Relaxed structures: TiAl

Films of TiAl with (11-20) faces were cut to different thicknesses. Each has the bulk's composition, and bare surfaces. The in-plane lattice was held at the bulk's, and all atoms relaxed.

TiAl (P-6m2), relaxed in PBEsol (GPAW):
{"group": "P-6m2", "cell": {"a": 2.85, "c": 4.618}, "sites": [["Al", "1b", 0, 0, 0.5], ["Ti", "1e", "2/3", "1/3", 0]]}

The (11-20) surface of TiAl (P-6m2), 5.7 Å film, relaxed in PBEsol (GPAW):
8
Lattice="4.6177 0 0 0 4.9369 0 0 0 17.2681" pbc="T T F"
Ti 0 2.38 6.56
Al 2.309 0.846 6.67
Al 2.309 3.327 7.845
Ti 0 0.029 8.059
Ti 0 2.498 9.209
Al 2.309 0.858 9.423
Al 2.309 3.314 10.598
Ti 0 4.849 10.708

The (11-20) surface of TiAl (P-6m2), 7.1 Å film, relaxed in PBEsol (GPAW):
10
Lattice="4.6177 0 0 0 4.9369 0 0 0 18.6908" pbc="T T F"
Ti 0 2.433 6.594
Al 2.309 0.83 6.653
Al 2.309 3.316 7.931
Ti 0 0.008 8.002
Al 2.309 0.844 9.345
Ti 0 2.439 9.345
Ti 0 0.008 10.689
Al 2.309 3.316 10.76
Al 2.309 0.83 12.038
Ti 0 2.433 12.097

The (11-20) surface of TiAl (P-6m2), 8.5 Å film, relaxed in PBEsol (GPAW):
12
Lattice="4.6177 0 0 0 4.9369 0 0 0 20.1135" pbc="T T F"
Ti 0 2.445 6.553
Al 2.309 0.842 6.691
Al 2.309 3.304 7.891
Ti 0 0.016 8.007
Ti 0 2.435 9.237
Al 2.309 0.832 9.442
Al 2.309 3.301 10.671
Ti 0 4.903 10.876
Ti 0 2.484 12.106
Al 2.309 0.835 12.222
Al 2.309 3.311 13.423
Ti 0 4.914 13.56

The (11-20) surface of TiAl (P-6m2), 10.0 Å film, relaxed in PBEsol (GPAW):
14
Lattice="4.6177 0 0 0 4.9369 0 0 0 21.5362" pbc="T T F"
Ti 0 2.457 6.535
Al 2.309 0.865 6.658
Al 2.309 3.32 7.909
Ti 0 0.025 7.983
Ti 0 2.471 9.21
Al 2.309 0.802 9.4
Al 2.309 3.256 10.768
Ti 0 4.838 10.768
Al 2.309 0.802 12.136
Ti 0 2.471 12.326
Ti 0 0.025 13.553
Al 2.309 3.32 13.627
Al 2.309 0.865 14.879
Ti 0 2.457 15.002
